Computed properties of Sn2Pb3Se5S (C2/m)

Sn2Pb3Se5S was built from Sn5Se5S (C2/m) by replacing 60% of the Sn by Pb in an ordered pattern.

VASP relaxed the cell in r2SCAN, with PBE PAW potentials (S, Se, Sn_d, Pb_d), a 450 eV cutoff, Gaussian smearing of 0.1 eV. That geometry also served for the hybrid HSE06 (VASP). A copy was also relaxed with PBEsol (GPAW) and the machine-learned potential PET-MAD-S 1.6.

Computing times, on virtual CPUs of a shared Intel Xeon server
Method | k-points | One run
r2SCAN (VASP) | 6×6×4 | not given
r2SCAN (GPAW) | 6×6×4 | 6.3 min on 8 CPUs
PBEsol (GPAW) | 6×6×4 | 3.2 min on 6 CPUs
MS-PBEl (VASP) | 6×6×4 | not given
HSE06 (VASP) | 6×6×4 | not given
PET-MAD-S 1.6 | n/a | under 1 s on 1 CPU
One run is the wall time to compute the 11-atom cell from scratch, at fixed geometry with those k-points, plus any analysis of its bands, orbitals and charges, which differs between methods. HSE06 (VASP) takes its exact exchange from every second k-point along each axis.

A machine-learned potential finds that this structure, once disturbed, distorts and gains at least 15 meV per atom. The formation energy's elemental references include the S8 molecule. HSE06 tends to make a metal's bands too wide and its moments too large, so a GGA is often nearer to measurement. The density of states is a broadened average over interpolated bands, and can be 20% or more from the value at the Fermi level itself.

The crystal is monoclinic, C2/m (No. 12), with a = 13.469 Å, b = 5.967 Å, c = 8.581 Å, β = 110.0°. Its sites are S 2b (0, 1/2, 0); Se 2d (0, 1/2, 1/2), 4i (0.1845, 0, 0.322), 4i (0.8143, 0, 0.131); Pb 2a (0, 0, 0), 4i (0.6588, 0, 0.328); Sn 4i (0.3377, 0, 0.182).

Formation energy (eV/atom): r2SCAN gives −0.492, PBEsol gives −0.408, PET-MAD-S 1.6 gives −0.512
Volume per atom (Å³): r2SCAN gives 29.46, PBEsol gives 28.28, PET-MAD-S 1.6 gives 29.41
Density of states within 0.4 eV of E_F (states/eV per atom): r2SCAN gives 0.25, HSE06 gives 0.17, PBEsol gives 0.32

It has no band gap in r2SCAN, and the states at the Fermi level are mainly Se p and Sn s. It has none in HSE06 either.

At 0 K, PET-MAD-S 1.6 finds it unstable, with imaginary vibration at the zone centre (down to 85i cm⁻¹).